Relaxed structures: CoO2

In CoO2, every O atom was replaced by N or Cl. Each began in the structure of CoO2, and the atoms and the lattice relaxed within its symmetry.

CoO2 (P-3m1), spin-polarized, relaxed in rev-vdW-DF2 (VASP):
{"group": "P-3m1", "cell": {"a": 2.806, "c": 4.183}, "sites": [["Co", "1a", 0, 0, 0], ["O", "2d", "1/3", "2/3", 0.2219]]}

CoN2 (P-3m1), unstable to distortion according to a learned potential, relaxed in rev-vdW-DF2 (VASP):
{"group": "P-3m1", "cell": {"a": 2.748, "c": 3.875}, "sites": [["Co", "1a", 0, 0, 0], ["N", "2d", "1/3", "2/3", 0.2632]]}

CoN2 (P-3m1), held on the lattice of CoO2, relaxed in rev-vdW-DF2 (VASP):
{"group": "P-3m1", "cell": {"a": 2.806, "c": 4.183}, "sites": [["Co", "1a", 0, 0, 0], ["N", "2d", "1/3", "2/3", 0.2334]]}
